Relaxed structures: NiAu

Biaxial strain was applied to NiAu in the (0001) plane. Positive strain is tensile. Indices refer to the conventional cell of the ordered crystal (R-3m). On the cubic axes of the simpler crystal in which Ni and Au aren't told apart, (0001) is of the type {111}. The atoms and the rest of the lattice relaxed, so that the only stress is the imposed one.

NiAu (R-3m), -1% biaxial strain in the (0001) plane, spin-polarized, relaxed in PBE (VASP):
{"group": "R-3m", "cell": {"a": 2.781, "c": 12.988}, "sites": [["Au", "3a", 0, 0, 0], ["Ni", "3b", 0, 0, 0.5]]}

NiAu (R-3m), -2% biaxial strain in the (0001) plane, spin-polarized, relaxed in PBE (VASP):
{"group": "R-3m", "cell": {"a": 2.753, "c": 13.108}, "sites": [["Au", "3a", 0, 0, 0], ["Ni", "3b", 0, 0, 0.5]]}

NiAu (R-3m), -3% biaxial strain in the (0001) plane, spin-polarized, relaxed in PBE (VASP):
{"group": "R-3m", "cell": {"a": 2.725, "c": 13.227}, "sites": [["Au", "3a", 0, 0, 0], ["Ni", "3b", 0, 0, 0.5]]}

NiAu (R-3m), -3% biaxial strain in the (0001) plane, other dimensions held, spin-polarized, relaxed in PBE (VASP):
{"group": "R-3m", "cell": {"a": 2.725, "c": 12.867}, "sites": [["Au", "3a", 0, 0, 0], ["Ni", "3b", 0, 0, 0.5]]}
